Trigonal PtNi2Cu4 from first principles

The starting structure is that of Cu (Fm-3m), with 1/7 of the Cu replaced by Pt and 2/7 of the Cu replaced by Ni in one ordered arrangement.

Structure relaxed by PBE in the program VASP. Relaxed separately: the machine-learned potential PET-OMat-S.

Computing times, on virtual CPUs of a shared server
Method | k-points | One run
PBE (VASP) | 15×15×15 | 3.3 min on 8 CPUs
PET-OMat-S | n/a | under 1 s on 1 CPU
One run is the wall time to compute the 7-atom cell from scratch, at fixed geometry with those k-points, plus any analysis of its bands, orbitals and charges, which differs between methods.

The density of states is a broadened average over interpolated bands, and can be 20% or more from the value at the Fermi level itself. The properties listed below are for a state with no moment on Ni. The k-mesh alone can make changes of about 3% in the density of states, so its trend here is hardly resolved.

The crystal is trigonal (R3m). Its primitive cell in fractional coordinates:
a, b, c = 2.615, 2.615, 14.696 Å; α, β, γ = 95.1°, 90°, 120°
Ni 0.9977 0.9955 0.9932
Ni 0.5724 0.1449 0.7173
Cu 0.7101 0.4202 0.1303
Cu 0.1464 0.2927 0.4391
Cu 0.8599 0.7199 0.5798
Cu 0.2851 0.5703 0.8554
Pt 0.4283 0.8566 0.2849

Property | PBE | PET-OMat-S
Formation energy (eV/atom) | −0.005 | −0.004
Volume per atom (Å³) | 12.37 | 12.21
Bulk modulus (GPa) | n/a | 175
Density of states at E_F (states/eV per atom) | 0.67 | n/a

It has no band gap in PBE, and the states at the Fermi level are mainly Ni d.

At 0 K, PET-OMat-S finds no imaginary vibration at the zone centre.